Relaxed structures: LaBiGa2O6

Hydrostatic pressure was applied to LaBiGa2O6. The atoms and the lattice relaxed at each pressure.

LaBiGa2O6 (P4/mmm), at 2.5 GPa, relaxed in PBE (Quantum ESPRESSO):
{"group": "P4/mmm", "cell": {"a": 3.893, "c": 7.774}, "sites": [["Bi", "1d", 0.5, 0.5, 0.5], ["Ga", "2g", 0, 0, 0.2512], ["La", "1c", 0.5, 0.5, 0], ["O", "1a", 0, 0, 0], ["O", "1b", 0, 0, 0.5], ["O", "4i", 0, 0.5, 0.2491]]}

LaBiGa2O6 (P4/mmm), at 5 GPa, relaxed in PBE (Quantum ESPRESSO):
{"group": "P4/mmm", "cell": {"a": 3.875, "c": 7.74}, "sites": [["Bi", "1d", 0.5, 0.5, 0.5], ["Ga", "2g", 0, 0, 0.2512], ["La", "1c", 0.5, 0.5, 0], ["O", "1a", 0, 0, 0], ["O", "1b", 0, 0, 0.5], ["O", "4i", 0, 0.5, 0.2492]]}

LaBiGa2O6 (P4/mmm), at 10 GPa, relaxed in PBE (Quantum ESPRESSO):
{"group": "P4/mmm", "cell": {"a": 3.845, "c": 7.679}, "sites": [["Bi", "1d", 0.5, 0.5, 0.5], ["Ga", "2g", 0, 0, 0.2512], ["La", "1c", 0.5, 0.5, 0], ["O", "1a", 0, 0, 0], ["O", "1b", 0, 0, 0.5], ["O", "4i", 0, 0.5, 0.2494]]}
